Relaxed structures: Cu6SnWSe8

In Cu6SnWSe8, one Cu atom in 24 was replaced by Mn or Pd. All runs used one cell of 64 atoms, in which the atoms and the lattice relaxed.

Cu6SnWSe8 (F-43m), relaxed in PBEsol:
{"group": "F-43m", "cell": {"a": 11.196}, "sites": [["Cu", "24f", 0, 0, 0.2466], ["Se", "16e", 0.117, 0.117, 0.617], ["Se", "16e", 0.1235, 0.1235, 0.1235], ["Sn", "4d", 0.25, 0.25, 0.75], ["W", "4a", 0, 0, 0]]}

Mn substituting for Cu in Cu6SnWSe8 (F-43m), 1 in 24, spin-polarized, relaxed in r2SCAN:
{"group": "Cmm2", "cell": {"a": 15.984, "b": 16.001, "c": 11.308}, "sites": [["Cu", "2a", 0, 0, 0.2463], ["Cu", "2a", 0, 0, 0.7533], ["Cu", "2b", 0, 0.5, 0.7517], ["Cu", "4c", 0.25, 0.25, 0.2532], ["Cu", "4c", 0.25, 0.25, 0.7468], ["Cu", "8f", 0.1235, 0.1232, 0.9997], ["Cu", "8f", 0.1239, 0.3763, 0.9995], ["Cu", "8f", 0.1267, 0.1265, 0.5004], ["Cu", "8f", 0.1282, 0.3737, 0.5018], ["Mn", "2b", 0, 0.5, 0.2455], ["Se", "4d", 0.1185, 0, 0.6186], ["Se", "4d", 0.1186, 0.5, 0.6182], ["Se", "4d", 0.1225, 0, 0.1221], ["Se", "4d", 0.1268, 0.5, 0.121], ["Se", "4e", 0, 0.1177, 0.3821], ["Se", "4e", 0, 0.1223, 0.8775], ["Se", "4e", 0, 0.3769, 0.3852], ["Se", "4e", 0, 0.3775, 0.8776], ["Se", "8f", 0.1278, 0.2498, 0.6227], ["Se", "8f", 0.1319, 0.2498, 0.118], ["Se", "8f", 0.2497, 0.1277, 0.3775], ["Se", "8f", 0.2498, 0.1317, 0.8811], ["Sn", "4d", 0.25, 0, 0.7503], ["Sn", "4e", 0, 0.2474, 0.248], ["W", "2a", 0, 0, 0.9998], ["W", "2b", 0, 0.5, 0], ["W", "4c", 0.25, 0.25, 0.4998]]}

Mn substituting for Cu in Cu6SnWSe8 (F-43m), 1 in 24, spin-polarized, relaxed in PBEsol:
{"group": "Cmm2", "cell": {"a": 15.839, "b": 15.849, "c": 11.206}, "sites": [["Cu", "2a", 0, 0, 0.2466], ["Cu", "2a", 0, 0, 0.7536], ["Cu", "2b", 0, 0.5, 0.247], ["Cu", "4c", 0.25, 0.25, 0.2535], ["Cu", "4c", 0.25, 0.25, 0.7469], ["Cu", "8f", 0.1231, 0.376, 0], ["Cu", "8f", 0.1233, 0.1234, 0.0002], ["Cu", "8f", 0.1261, 0.3722, 0.4992], ["Cu", "8f", 0.1266, 0.1267, 0.4999], ["Mn", "2b", 0, 0.5, 0.7561], ["Se", "4d", 0.1164, 0, 0.6163], ["Se", "4d", 0.1192, 0.5, 0.6152], ["Se", "4d", 0.1234, 0.5, 0.1226], ["Se", "4d", 0.1235, 0, 0.1234], ["Se", "4e", 0, 0.117, 0.3829], ["Se", "4e", 0, 0.1235, 0.8767], ["Se", "4e", 0, 0.3732, 0.8758], ["Se", "4e", 0, 0.3832, 0.3829], ["Se", "8f", 0.1265, 0.2497, 0.6237], ["Se", "8f", 0.1332, 0.2499, 0.1171], ["Se", "8f", 0.2499, 0.3733, 0.3767], ["Se", "8f", 0.2499, 0.3666, 0.8835], ["Sn", "4d", 0.2481, 0, 0.752], ["Sn", "4e", 0, 0.25, 0.2499], ["W", "2a", 0, 0, 0], ["W", "2b", 0, 0.5, 0.9984], ["W", "4c", 0.25, 0.25, 0.5004]]}

Pd substituting for Cu in Cu6SnWSe8 (F-43m), 1 in 24, relaxed in r2SCAN:
{"group": "Cmm2", "cell": {"a": 15.907, "b": 15.973, "c": 11.368}, "sites": [["Cu", "2a", 0, 0, 0.2446], ["Cu", "2a", 0, 0, 0.7532], ["Cu", "2b", 0, 0.5, 0.2469], ["Cu", "4c", 0.25, 0.25, 0.2548], ["Cu", "4c", 0.25, 0.25, 0.7457], ["Cu", "8f", 0.1238, 0.3755, 0.005], ["Cu", "8f", 0.1245, 0.123, 0.9981], ["Cu", "8f", 0.1259, 0.1261, 0.5004], ["Cu", "8f", 0.1264, 0.373, 0.4979], ["Pd", "2b", 0, 0.5, 0.7586], ["Se", "4d", 0.1184, 0, 0.619], ["Se", "4d", 0.1196, 0.5, 0.6108], ["Se", "4d", 0.123, 0, 0.1207], ["Se", "4d", 0.1237, 0.5, 0.1245], ["Se", "4e", 0, 0.1176, 0.3807], ["Se", "4e", 0, 0.1225, 0.8773], ["Se", "4e", 0, 0.3737, 0.8857], ["Se", "4e", 0, 0.3809, 0.3797], ["Se", "8f", 0.1271, 0.2501, 0.6215], ["Se", "8f", 0.1325, 0.2483, 0.1193], ["Se", "8f", 0.2485, 0.3683, 0.8803], ["Se", "8f", 0.2494, 0.1276, 0.3777], ["Sn", "4d", 0.2481, 0.5, 0.7493], ["Sn", "4e", 0, 0.2491, 0.2494], ["W", "2a", 0, 0, 0.9991], ["W", "2b", 0, 0.5, 0.0017], ["W", "4c", 0.25, 0.25, 0.4998]]}

Pd substituting for Cu in Cu6SnWSe8 (F-43m), 1 in 24, relaxed in PBEsol:
{"group": "Cmm2", "cell": {"a": 15.77, "b": 15.838, "c": 11.27}, "sites": [["Cu", "2a", 0, 0, 0.2445], ["Cu", "2a", 0, 0, 0.7534], ["Cu", "2b", 0, 0.5, 0.2469], ["Cu", "4c", 0.25, 0.25, 0.2548], ["Cu", "4c", 0.25, 0.25, 0.7457], ["Cu", "8f", 0.1238, 0.3758, 0.005], ["Cu", "8f", 0.1245, 0.1229, 0.998], ["Cu", "8f", 0.126, 0.1262, 0.5005], ["Cu", "8f", 0.1263, 0.3726, 0.4977], ["Pd", "2b", 0, 0.5, 0.7576], ["Se", "4d", 0.1171, 0, 0.6177], ["Se", "4d", 0.1177, 0.5, 0.6092], ["Se", "4d", 0.124, 0, 0.1217], ["Se", "4d", 0.1247, 0.5, 0.1257], ["Se", "4e", 0, 0.1159, 0.3823], ["Se", "4e", 0, 0.1234, 0.8763], ["Se", "4e", 0, 0.3732, 0.8844], ["Se", "4e", 0, 0.3824, 0.381], ["Se", "8f", 0.1261, 0.25, 0.6226], ["Se", "8f", 0.134, 0.2483, 0.1176], ["Se", "8f", 0.2484, 0.3667, 0.882], ["Se", "8f", 0.2493, 0.1267, 0.3768], ["Sn", "4d", 0.2478, 0.5, 0.7495], ["Sn", "4e", 0, 0.2489, 0.2494], ["W", "2a", 0, 0, 0.9992], ["W", "2b", 0, 0.5, 0.0021], ["W", "4c", 0.25, 0.25, 0.4999]]}
